Relaxed structures: Rb2AgAsS4

One point defect at a time was put into Rb2AgAsS4: Rb vacancy (8-fold site); Ag vacancy. The perfect cell has 32 atoms. Its lattice was held, and the atoms relaxed.

Rb2AgAsS4 (P-1), relaxed in r2SCAN:
{"group": "P-1", "cell": {"a": 6.79, "b": 7.038, "c": 11.092, "alpha": 95.44, "beta": 107.63, "gamma": 111.42}, "sites": [["Ag", "2i", 0.2961, 0.6022, 0.4133], ["As", "2i", 0.3623, 0.6418, 0.7333], ["Rb", "2i", 0.0605, 0.0249, 0.3112], ["Rb", "2i", 0.349, 0.7292, 0.1009], ["S", "2i", 0.0559, 0.5613, 0.7824], ["S", "2i", 0.3382, 0.3561, 0.6202], ["S", "2i", 0.3389, 0.2245, 0.0921], ["S", "2i", 0.3777, 0.8722, 0.6141]]}

Rb2AgAsS4 (P-1), relaxed in PBEsol:
{"group": "P-1", "cell": {"a": 6.712, "b": 6.929, "c": 10.925, "alpha": 72.06, "beta": 72.23, "gamma": 68.98}, "sites": [["Ag", "2i", 0.1106, 0.6041, 0.5866], ["As", "2i", 0.3721, 0.643, 0.269], ["Rb", "2i", 0.2487, 0.0226, 0.6868], ["Rb", "2i", 0.25, 0.2708, 0.0996], ["S", "2i", 0.2306, 0.8779, 0.3915], ["S", "2i", 0.2462, 0.7764, 0.0916], ["S", "2i", 0.2681, 0.434, 0.7804], ["S", "2i", 0.2835, 0.3511, 0.3821]]}

A neutral Rb vacancy (8-fold site) in Rb2AgAsS4 (P-1), 32-atom cell, relaxed in r2SCAN:
31
Lattice="-4.2531 -6.53 -0.0034 3.4179 -2.4707 10.2826 -9.327 6.6 0.0039" pbc="T T T"
S -5.357 1.414 0.869
S -12.254 1.263 0.991
Rb -6.743 4.55 1.048
S -6.496 -4.176 2.283
S -9.088 2.267 2.27
Rb -7.354 -0.748 2.694
As -4.303 1.735 2.703
As -11.149 1.666 2.765
Rb -0.939 -0.686 3.064
S -4.315 -0.078 3.933
S -5.253 3.327 3.894
S -11.143 -0.118 4.03
S -2.696 -3.394 4.085
Ag -5.212 -3.549 4.265
Ag -7.745 2.809 4.266
Ag -2.316 -5.227 6.047
Ag -4.879 1.189 6.011
S 0.837 -2.329 6.274
S -7.445 0.927 6.284
S -5.891 -2.302 6.362
S -4.887 -5.713 6.483
Rb -9.423 -1.739 6.949
Rb -2.603 -1.791 7.366
As 0.973 -4.1 7.539
As -5.862 -4.107 7.594
S -3.694 1.849 8.047
S -1.048 -4.755 8.094
Rb -3.339 -6.91 9.343
Rb -6.22 -0.374 9.262
S -7.172 2.93 9.267
S -4.839 -3.642 9.427

A neutral Rb vacancy (8-fold site) in Rb2AgAsS4 (P-1), 32-atom cell, relaxed in PBEsol:
31
Lattice="-4.232 -6.4639 -0.0254 3.3507 -2.3782 10.1231 -9.1918 6.4752 0.0493" pbc="T T T"
S -5.295 1.384 0.874
S -12.129 1.183 0.994
Rb -6.636 4.47 1.053
S -6.391 -4.159 2.266
S -8.929 2.15 2.26
Rb -7.223 -0.787 2.657
As -4.233 1.701 2.71
As -11.005 1.584 2.764
Rb -0.909 -0.667 3.103
S -5.192 3.311 3.89
S -4.261 -0.118 3.952
S -2.672 -3.336 4.055
S -11.05 -0.196 4.057
Ag -5.125 -3.462 4.19
Ag -7.625 2.765 4.207
Ag -2.372 -5.15 5.954
Ag -4.885 1.175 5.962
S 0.806 -2.223 6.088
S -5.847 -2.226 6.224
S -7.372 0.894 6.161
S -4.854 -5.675 6.379
Rb -9.354 -1.704 6.839
Rb -2.634 -1.728 7.234
As 0.92 -3.994 7.377
As -5.836 -4.04 7.465
S -1.106 -4.64 7.947
S -3.705 1.877 7.939
Rb -6.189 -0.361 9.145
S -7.064 2.914 9.139
Rb -3.355 -6.795 9.212
S -4.808 -3.556 9.299

A neutral Ag vacancy in Rb2AgAsS4 (P-1), 32-atom cell, relaxed in r2SCAN:
31
Lattice="-4.2531 -6.53 -0.0034 3.4179 -2.4707 10.2826 -9.327 6.6 0.0039" pbc="T T T"
S -5.489 1.143 0.934
S -12.053 1.304 0.916
Rb -6.593 4.52 1.003
Rb -4.081 -2.107 1.152
S -6.725 -3.954 2.227
S -8.753 1.92 2.151
As -10.868 1.625 2.689
As -4.367 1.668 2.687
Rb -0.769 -0.08 3.241
Rb -7.43 -0.871 3.483
S -2.194 -3.266 3.847
S -5.471 3.133 3.948
S -11.009 -0.129 3.973
S -4.146 -0.099 3.953
Ag -8.109 2.992 4.23
Ag -2.428 -5.142 5.909
Ag -5.06 1.383 5.939
S -6.054 -2.273 6.321
S 0.956 -2.348 6.307
S -4.85 -5.693 6.407
S -7.504 0.84 6.489
Rb -2.751 -1.735 6.959
Rb -9.407 -1.804 7.279
As -5.882 -4.076 7.462
As 0.9 -4.124 7.599
S -1.176 -4.665 8.031
S -3.645 1.66 7.959
Rb -5.987 -0.411 9.21
Rb -3.661 -6.916 9.267
S -4.83 -3.656 9.298
S 1.965 -3.666 9.408

A neutral Ag vacancy in Rb2AgAsS4 (P-1), 32-atom cell, relaxed in PBEsol:
31
Lattice="-4.232 -6.4639 -0.0254 3.3507 -2.3782 10.1231 -9.1918 6.4752 0.0493" pbc="T T T"
S -5.45 1.135 0.941
S -11.934 1.23 0.931
Rb -6.502 4.457 1.023
Rb -4.042 -2.084 1.103
S -6.583 -3.986 2.184
S -8.634 1.877 2.16
As -10.753 1.577 2.71
As -4.278 1.637 2.677
Rb -0.744 -0.165 3.244
Rb -7.317 -0.904 3.382
S -2.31 -3.227 3.836
S -10.892 -0.188 4.006
S -4.116 -0.144 3.952
S -5.331 3.133 3.957
Ag -7.859 2.886 4.188
Ag -2.478 -5.02 5.791
Ag -5.016 1.311 5.884
S 0.905 -2.24 6.119
S -5.989 -2.163 6.235
S -4.827 -5.638 6.309
S -7.433 0.815 6.339
Rb -2.754 -1.652 6.903
Rb -9.345 -1.774 7.102
As -5.846 -3.993 7.36
As 0.838 -4.014 7.424
S -1.248 -4.539 7.871
S -3.65 1.705 7.87
Rb -3.661 -6.824 9.129
Rb -5.972 -0.379 9.105
S -4.779 -3.587 9.197
S 1.916 -3.573 9.234
